Trigonal Mg3Cr6Pt5Cd from first principles

The starting structure is that of Mg4Pt5Sn6 (R3m), with Sn replaced by Cr, and the Mg on one of its sites replaced by Cd.

VASP relaxed the atoms and the lattice in PBE, with PBE PAW potentials (Mg, Cr_pv, Cd, Pt), a 520 eV cutoff, Gaussian smearing of 0.1 eV and 7×7×7 k-points along the computed cell's own vectors. The spins are collinear and spin–orbit coupling is left out, so no moment has an orbital part. An atom's moment is the part within a sphere round it, so the atoms' moments needn't add up to the cell's. In a test, such moments on V to Ni lay typically 0.2 to 0.4 μB from measured ordered moments. In a test, a search of spin orders like the one below ended with antiparallel spins for three in four known antiferromagnets, and with parallel ones for seven in eight ferromagnets.

Computing times, on virtual CPUs of a shared server
Method | k-points | Work | Runs | Total CPU time
PBE (VASP) | 7×7×7 | 1 cell of 15 atoms, relaxed | 18 | 20 h
A total includes any relaxation, mostly from another method's geometry, and further runs for band edges, spin states, other properties or references, whose cells and meshes can differ.

The PBE formation energy is against the pure elements, each relaxed by the same method, and has no fitted corrections. In a test on known compounds, such values lay typically 0.05 eV per atom from measured enthalpies, and over 0.18 in one case of ten.

The crystal is trigonal (R3m). Its 15-atom cell in extended XYZ format, in Å:
15
Lattice="-4.3278 0 0 2.1639 -3.748 0 2.1639 1.2493 17.718" pbc="T T T"
Mg 0 -2.499 12.39
Mg -2.164 -1.249 8.852
Mg 0 0 5.333
Cr -2.164 -1.249 3.627
Cr 0 0 10.562
Cr 0 -2.499 6.963
Cr 0 0 0.029
Cr 2.164 -1.249 14.134
Cr 0 -2.499 1.654
Cd 0 0 16.082
Pt 0 -2.499 15.02
Pt 2.164 -1.249 11.513
Pt 0 0 7.979
Pt 0 -2.499 4.326
Pt -2.164 -1.249 1.134

Spin moments in μB, in the same order of atoms:
PBE: 0.02 −0.02 0.02 3.27 3.29 −3.39 3.50 −3.30 −3.11 −0.01 0.00 0.04 −0.04 0.04 0.06

Net spin moment of the 15-atom cell: PBE gives 0.45 μB
Formation energy: PBE gives 0.081 eV/atom
Volume: PBE gives 19.16 Å³ per atom

In PBE the state given has antiparallel spins that don't cancel, and no gap or one of under 0.1 eV. Its spins started with sizes of 3 μB on Cr. The crystal was first relaxed from a start with parallel spins, and two other patterns of signs were then tried at that geometry. The lower lay 151 meV per atom of Cr below the first state, so it was relaxed in its turn and is the one given. The first had parallel spins, with a net moment of 23.25 μB for this cell. An order that wasn't tried may lie lower. The relaxation kept the symmetry of the atoms and their starting spins. Any distortions of under 0.02 Å were then averaged out.

As the formation energy is positive, the crystal is unstable against its elements in this method.